Relaxed structures: MgGa2O4

In MgGa2O4, every Ga atom was replaced by Al, Sc or In. Each began in the structure of MgGa2O4, and the atoms and the lattice relaxed within its symmetry.

MgSc2O4 (Fd-3m), relaxed in PBEsol (Quantum ESPRESSO):
{"group": "Fd-3m", "origin": 2, "cell": {"a": 8.719}, "sites": [["Mg", "8b", 0.125, 0.125, 0.625], ["O", "32e", 0.0091, 0.0091, 0.2409], ["Sc", "16c", 0, 0, 0]]}

MgIn2O4 (Fd-3m), relaxed in PBEsol (Quantum ESPRESSO):
{"group": "Fd-3m", "origin": 2, "cell": {"a": 8.936}, "sites": [["In", "16c", 0, 0, 0], ["Mg", "8b", 0.125, 0.125, 0.625], ["O", "32e", 0.0062, 0.0062, 0.2438]]}

MgAl2O4 (Fd-3m), held on the lattice of MgGa2O4, relaxed in PBEsol (Quantum ESPRESSO):
{"group": "Fd-3m", "origin": 2, "cell": {"a": 8.363}, "sites": [["Al", "16c", 0, 0, 0], ["Mg", "8b", 0.125, 0.125, 0.625], ["O", "32e", 0.0146, 0.0146, 0.2354]]}
